Relaxed structures: Pb2SSe

The crystal structure of Pb2SSe was changed from C2/m to P4/mmm or R-3m. The composition was held, and the atoms and the lattice relaxed within each structure's symmetry.

Pb2SSe (C2/m), relaxed in LDA (CP2K):
{"group": "C2/m", "cell": {"a": 13.852, "b": 4.178, "c": 7.226, "beta": 99.95}, "sites": [["Pb", "2b", 0, 0.5, 0], ["Pb", "2c", 0, 0, 0.5], ["Pb", "4i", 0.2464, 0, 0.2613], ["S", "4i", 0.1215, 0.5, 0.3743], ["Se", "4i", 0.1286, 0, 0.8756]]}
